AgBS2 (I-42d)

AgBS2 was built from CuBS2 (I-42d) by replacing Cu by Ag.

Method
The geometry is from PBE (VASP, 520 eV cutoff) under symmetry constraints. Single-point runs followed with rSCAN (VASP). Values from the machine-learned potential PET-OMat-S+D3(BJ) follow a separate relaxation.

Computing times, on virtual CPUs of a shared server
Method | k-points | One run
PBE (VASP) | 7×7×7 | 2.8 min on 1 CPU
rSCAN (VASP) | 7×7×7 | 5.3 min on 6 CPUs
PET-OMat-S+D3(BJ) | n/a | under 1 s on 1 CPU
One run is the wall time to compute the 8-atom cell from scratch, at fixed geometry with those k-points, plus any analysis of its bands, orbitals and charges, which differs between methods.

The formation energy's elemental references include the S8 molecule. In PBE, the valence edge lies off the points of symmetry and was only roughly located, which at times puts the hole mass 10% or more off.

Structure
The crystal is tetragonal (I-42d). Its primitive cell in extended XYZ format, in Å:
8
Lattice="-2.7437 2.7437 4.338 2.7437 -2.7437 4.338 2.7437 2.7437 -4.338" pbc="T T T"
B 0 0 4.338
B 2.744 0 2.169
S 0.881 1.372 5.423
S 1.372 -0.881 3.254
S 1.862 1.372 1.085
S 1.372 3.625 -1.085
Ag 0 2.744 2.169
Ag 0 0 0

Ag has 4 S at 2.55 Å; B has 4 S at 1.96 Å.

Stability
At 0 K, PBE finds no imaginary vibration at the zone centre, though PET-OMat-S+D3(BJ) finds it unstable against strain.

Properties
Property | Method and value
Band gap (eV) | PBE gives 2.06, rSCAN gives 2.38
Formation energy (eV/atom) | PBE gives −0.234, PET-OMat-S+D3(BJ) gives −0.347
Volume per atom (Å³) | PBE gives 16.33, PET-OMat-S+D3(BJ) gives 15.72
Harmonic-mean electron mass (m_e) | PBE gives 0.383
Harmonic-mean hole mass (m_e) | PBE gives 0.83
Highest TO phonon at Γ (cm⁻¹) | PBE gives 625, PET-OMat-S+D3(BJ) gives 650

In PBE the gap is indirect; the valence edge is mainly S p and Ag d; the conduction edge is mainly B p and Ag p.